Relaxed structures: Ag3Br2I

Films of Ag3Br2I with (110) faces were cut to different thicknesses. Each has the bulk's composition, and bare surfaces. Indices refer to the conventional cell of the ordered crystal (I4/mmm). On the cubic axes of the simpler crystal in which Br and I aren't told apart, (110) is of the type {100}. The in-plane lattice was held at the bulk's, and all atoms relaxed.

The (110) surface of Ag3Br2I (I4/mmm), 5.8 Å film, relaxed in PBEsol (VASP):
12
Lattice="5.8193 0 0 -2.9097 8.5907 0 0 0 15.9105" pbc="T T F"
I 0 0 6.189
Br 2.91 2.918 6.396
Br 0 5.672 6.396
Ag 0 2.887 6.787
Ag 2.91 5.704 6.787
Ag 2.91 0 6.875
Ag 0 0 9.035
Ag 2.91 2.887 9.124
Ag 0 5.704 9.124
Br 0 2.918 9.515
Br 2.91 5.672 9.515
I 2.91 0 9.722

The (110) surface of Ag3Br2I (I4/mmm), 8.7 Å film, relaxed in PBEsol (VASP):
18
Lattice="5.8193 0 0 -2.9097 8.5907 0 0 0 18.8211" pbc="T T F"
I 0 0 6.22
Ag 2.91 0 6.543
Br 2.91 2.943 6.551
Br 0 5.648 6.551
Ag 0 2.882 6.65
Ag 2.91 5.709 6.65
Ag 0 0 9.411
I 2.91 0 9.411
Br 0 2.837 9.411
Ag 2.91 2.931 9.411
Ag 0 5.66 9.411
Br 2.91 5.753 9.411
Ag 0 2.882 12.171
Ag 2.91 5.709 12.171
Ag 2.91 0 12.278
Br 2.91 2.943 12.271
Br 0 5.648 12.271
I 0 0 12.602

The (110) surface of Ag3Br2I (I4/mmm), 11.6 Å film, relaxed in PBEsol (VASP):
24
Lattice="5.8193 0 0 -2.9097 8.5907 0 0 0 21.7316" pbc="T T F"
I 0 0 6.184
Br 2.91 2.943 6.524
Br 0 5.648 6.524
Ag 2.91 0 6.605
Ag 0 2.873 6.755
Ag 2.91 5.718 6.755
Ag 0 0 9.156
Ag 2.91 2.914 9.331
Ag 0 5.677 9.331
I 2.91 0 9.454
Br 0 2.883 9.513
Br 2.91 5.707 9.513
Br 2.91 2.883 12.219
Br 0 5.707 12.219
I 0 0 12.278
Ag 0 2.914 12.401
Ag 2.91 5.677 12.401
Ag 2.91 0 12.575
Ag 2.91 2.873 14.976
Ag 0 5.718 14.976
Ag 0 0 15.127
Br 0 2.943 15.208
Br 2.91 5.648 15.208
I 2.91 0 15.548
